Relaxed structures: MoRu6Co3

The amount of Au in MoRu6Co3 was varied, by putting it in place of one Ru atom (site 4 of 6) in cells of 40 and 10 atoms. In each cell the atoms and the lattice relaxed.

MoRu6Co3 (P3m1), spin-polarized, relaxed in HSE06 (doubtful):
{"group": "P3m1", "cell": {"a": 2.695, "c": 21.13}, "sites": [["Co", "1b", "1/3", "2/3", 0.2517], ["Co", "1b", "1/3", "2/3", 0.8469], ["Co", "1c", "2/3", "1/3", 0.1538], ["Mo", "1b", "1/3", "2/3", 0.05], ["Ru", "1b", "1/3", "2/3", 0.4491], ["Ru", "1b", "1/3", "2/3", 0.6493], ["Ru", "1c", "2/3", "1/3", 0.3511], ["Ru", "1c", "2/3", "1/3", 0.5493], ["Ru", "1c", "2/3", "1/3", 0.7471], ["Ru", "1c", "2/3", "1/3", 0.9517]]}

Au substituting for Ru (site 4 of 6) in MoRu6Co3 (P3m1), 4.17% Au, spin-polarized, relaxed in PBEsol:
{"group": "P3m1", "cell": {"a": 5.339, "c": 20.778}, "sites": [["Au", "1a", 0, 0, 0.6515], ["Co", "1a", 0, 0, 0.2463], ["Co", "1a", 0, 0, 0.8518], ["Co", "1c", "2/3", "1/3", 0.1555], ["Co", "3d", 0.0004, 0.5002, 0.8522], ["Co", "3d", 0.1668, 0.3336, 0.1554], ["Co", "3d", 0.5002, 0.0004, 0.2458], ["Mo", "1a", 0, 0, 0.0554], ["Mo", "3d", 0.5, 0.0001, 0.0553], ["Ru", "1a", 0, 0, 0.444], ["Ru", "1c", "2/3", "1/3", 0.3431], ["Ru", "1c", "2/3", "1/3", 0.5485], ["Ru", "1c", "2/3", "1/3", 0.7537], ["Ru", "1c", "2/3", "1/3", 0.9495], ["Ru", "3d", 0.0018, 0.5009, 0.6524], ["Ru", "3d", 0.1663, 0.3327, 0.9504], ["Ru", "3d", 0.1668, 0.3335, 0.3424], ["Ru", "3d", 0.1685, 0.3369, 0.5449], ["Ru", "3d", 0.1685, 0.337, 0.7576], ["Ru", "3d", 0.5002, 0.0004, 0.4439]]}

Au substituting for Ru (site 4 of 6) in MoRu6Co3 (P3m1), 16.7% Au, spin-polarized, relaxed in PBEsol:
10
Lattice="2.681 0 0 -1.3405 2.3219 0 0 0 21.0804" pbc="T T T"
Mo 0 1.548 1.206
Co 1.341 0.774 3.273
Co 0 1.548 5.146
Ru 1.341 0.774 7.158
Ru 0 1.548 9.262
Ru 1.341 0.774 11.319
Au 0 1.548 13.734
Ru 1.341 0.774 16.139
Co 0 1.548 18.065
Ru 1.341 0.774 20.1

Au substituting for Ru (site 4 of 6) in MoRu6Co3 (P3m1), 16.7% Au, spin-polarized, relaxed in HSE06 (doubtful):
10
Lattice="2.7215 0 0 -1.3608 2.3569 0 0 0 21.5735" pbc="T T T"
Mo 0 1.571 1.132
Co 1.361 0.786 3.303
Co 0 1.571 5.377
Ru 1.361 0.786 7.473
Ru 0 1.571 9.539
Ru 1.361 0.786 11.559
Au 0 1.571 13.989
Ru 1.361 0.786 16.413
Co 0 1.571 18.434
Ru 1.361 0.786 20.648
